Tetragonal CoPt4Cu3 from first principles

The starting structure is a calculated one from the Alexandria database (agm005982004).

The DFT code relaxed the cell in PBEsol, with the DFT code's soft PAW datasets, plane waves to 420 eV, Gaussian smearing of 0.1 eV. That geometry also served for the hybrid HSE06. A copy was also relaxed with the machine-learned potential PET-OMat-S and r2SCAN.

Computing times, on virtual CPUs of a shared AMD EPYC server
Method | k-points | One run
PBEsol | 9×9×3 | 1.9 min on 1 CPU
r2SCAN | 9×9×3 | 91 s on 2 CPUs
HSE06 | 9×9×3 | 1.9 min on 16 CPUs
PET-OMat-S | n/a | under 1 s on 1 CPU
PBEsol+DMFT (w2dynamics) | 10×10×10 | not given
One run is the wall time to compute the 16-atom cell from scratch, at fixed geometry with those k-points, plus any analysis of its bands, orbitals and charges, which differs between methods. DMFT's k-points and times are for primitive cells, which can have fewer atoms, and one run covers its bands and all the iterations of its loop.

HSE06 tends to make a metal's bands too wide and its moments too large, so a GGA is often nearer to measurement. The density of states is a broadened average over interpolated bands, and can be 20% or more from the value at the Fermi level itself. Bulk CoPt4Cu3 was computed with one antiparallel order, which can lower its symmetry. At its relaxed geometry under PBEsol, the parallel order ends about 55 meV per magnetic atom higher, and no other order was tried.

Property | Method and value
Formation energy (eV/atom) | PBEsol gives −0.091, PET-OMat-S gives −0.109, r2SCAN gives −0.159
Volume per atom (Å³) | PBEsol gives 13.21, PET-OMat-S gives 13.75, r2SCAN gives 13.51
Bulk modulus (GPa) | PBEsol gives 231, PET-OMat-S gives 186, r2SCAN gives 216
Density of states within 0.4 eV of E_F (states/eV per atom) | PBEsol gives 1.02, HSE06 gives 0.37, r2SCAN gives 0.68
Shear modulus (GPa) | PBEsol gives 79, PET-OMat-S gives 67, r2SCAN gives 73
Debye temperature from elasticity (K) | PBEsol gives 313, PET-OMat-S gives 290, r2SCAN gives 301

It has no band gap in PBEsol, and the states at the Fermi level are mainly Pt d and Co d. It has none in HSE06 either. Dynamical mean-field theory (PBEsol+DMFT in w2dynamics; U = 7.3 eV and J = 0.88 eV on Co d) describes the paramagnet at 600 K. Such results depend on U and J. The paramagnet is a bad metal, in which d electrons of Co scatter too strongly to form quasiparticles, so it has no mass enhancement. It has unscreened d moments of up to 1.7 μB.

At 0 K, PBEsol finds no imaginary vibration at the zone centre.

Tetragonal, I4/mmm (No. 139), with a = 3.854 Å, c = 14.234 Å
Co 2a (0, 0, 0)
Cu 2b (0, 0, 1/2), 4e (0, 0, 0.2501)
Pt 8g (0, 1/2, 0.1235)